Computed properties of CsSnClI2 (Pmmm)

The starting structure is that of CsPbI2Br (P2_1/m), with Pb replaced by Sn and Br replaced by Cl.

We optimised the atoms and lattice with plane-wave PBE in GPAW, keeping the symmetry. We then ran G0W0@PBE (ABINIT) on the result. For comparison we relaxed it with the machine-learned potential PET-MAD-S 1.6.

Computing times, on virtual CPUs of a shared server
Method | k-points | One run
PBE (GPAW) | 6×5×3 | 2.2 min on 2 CPUs
LAK (VASP) | 6×5×3 | not given
HSE06 (PySCF) | 3×3×2 | not given
G0W0@PBE (ABINIT) | 3×2×2 | not given
PET-MAD-S 1.6 | n/a | under 1 s on 1 CPU
One run is the wall time to compute the 5-atom cell from scratch, at fixed geometry with those k-points, plus any analysis of its bands, orbitals and charges, which differs between methods.

A machine-learned potential finds that this structure, once disturbed, distorts and gains at least 12 meV per atom. The G0W0@PBE k-mesh misses a band edge, which was reached by a step of 0.09 eV along the PBE bands. Spin-orbit coupling is left out of the properties listed below, though the crystal holds I. The formation energy's elemental references include the I2 molecule. In PBE, the valence edge lies off the points of symmetry and was only roughly located, which at times puts the hole mass 10% or more off.

The crystal is orthorhombic (Pmmm). Its primitive cell in POSCAR format:
CsSnClI2
1.0
0 0 4.6603
5.5328 0 0
0 8.5143 0
Cl Sn I Cs
1 1 2 1
Direct
0.5 0.5 0
0.5 0 0
0 0 0.266
0 0 0.734
0.5 0.5 0.5

Cs has 8 I at 4.13 Å; Sn has 2 Cl at 2.77 and 4 I at 3.25 Å.

At 0 K, PBE finds it unstable, with imaginary vibration at the zone centre (down to 80i cm⁻¹).

Property | Method and value
Band gap (eV) | PBE gives 1.71, G0W0@PBE gives 2.65
Formation energy (eV/atom) | PBE gives −1.184, PET-MAD-S 1.6 gives −1.317
Volume per atom (Å³) | PBE gives 43.91, PET-MAD-S 1.6 gives 42.29
Bulk modulus (GPa) | PBE gives 16, PET-MAD-S 1.6 gives 18
Harmonic-mean electron mass (m_e) | PBE gives 0.783
Harmonic-mean hole mass (m_e) | PBE gives 0.39

In PBE the gap is indirect; the valence edge is mainly I p, Sn s and Cl p; the conduction edge is mainly Sn p.